Computed properties of Fe3RuGa12 (Amm2)

This crystal was derived from FeGa3 (P42/mnm) by replacing 25% of the Fe by Ru in an ordered pattern.

The DFT code relaxed the cell in HSE06, with the DFT code's soft PAW datasets, plane waves to 420 eV, Gaussian smearing of 0.02 eV, and energies, forces and stresses corrected to twice the k-points along each axis by r2SCAN's change. A copy was also relaxed with r2SCAN and the machine-learned potential PET-OMat-S+D3(BJ).

Computing times, on virtual CPUs of a shared AMD EPYC server
Method | k-points | One run
HSE06 | 3×3×3 | 81 s on 2 CPUs
r2SCAN | 4×4×4 | 80 s on 1 CPU
r2SCAN+rVV10 | 4×4×4 | 63 s on 1 CPU
PET-OMat-S+D3(BJ) | n/a | under 1 s on 1 CPU
One run is the wall time to compute the 16-atom cell from scratch, at fixed geometry with those k-points, plus any analysis of its bands, orbitals and charges, which differs between methods. Semilocal runs correct the energies, forces and stresses of HSE06 for a coarse k-mesh, and a single run's time leaves them out.

The properties listed below are for a state with no moment on Fe. The HSE06 k-mesh is coarse, which can put its gap about 0.05 eV off.

The crystal is orthorhombic (Amm2). Its primitive cell in extended XYZ format, in Å:
16
Lattice="6.26 -0.0059 0 -0.0059 6.26 0 0 0 6.5241" pbc="T T T"
Ru 0.981 0.981 0
Fe 5.263 5.263 0
Fe 2.158 4.12 3.262
Fe 4.12 2.158 3.262
Ga 6.199 3.156 0
Ga 0.013 3.12 3.262
Ga 3.12 0.013 3.262
Ga 3.156 6.199 0
Ga 2.204 2.204 1.749
Ga 4.108 4.108 4.784
Ga 0.95 5.249 4.952
Ga 5.249 0.95 1.573
Ga 4.108 4.108 1.74
Ga 2.204 2.204 4.775
Ga 5.249 0.95 4.952
Ga 0.95 5.249 1.573

At 0 K, HSE06 finds no imaginary vibration at the zone centre. Its HSE06 energy of mixing from FeGa3 and RuGa3 in the P42/mnm structure is +4 meV/atom.

Property | HSE06 | r2SCAN | PET-OMat-S+D3(BJ)
Band gap (eV) | 0.75 | 0.47 | n/a
Formation energy (eV/atom) | −0.087 | −0.174 | −0.269
Volume per atom (Å³) | 15.98 | 16.04 | 16.08
Bulk modulus (GPa) | n/a | n/a | 114

In HSE06 the gap is indirect.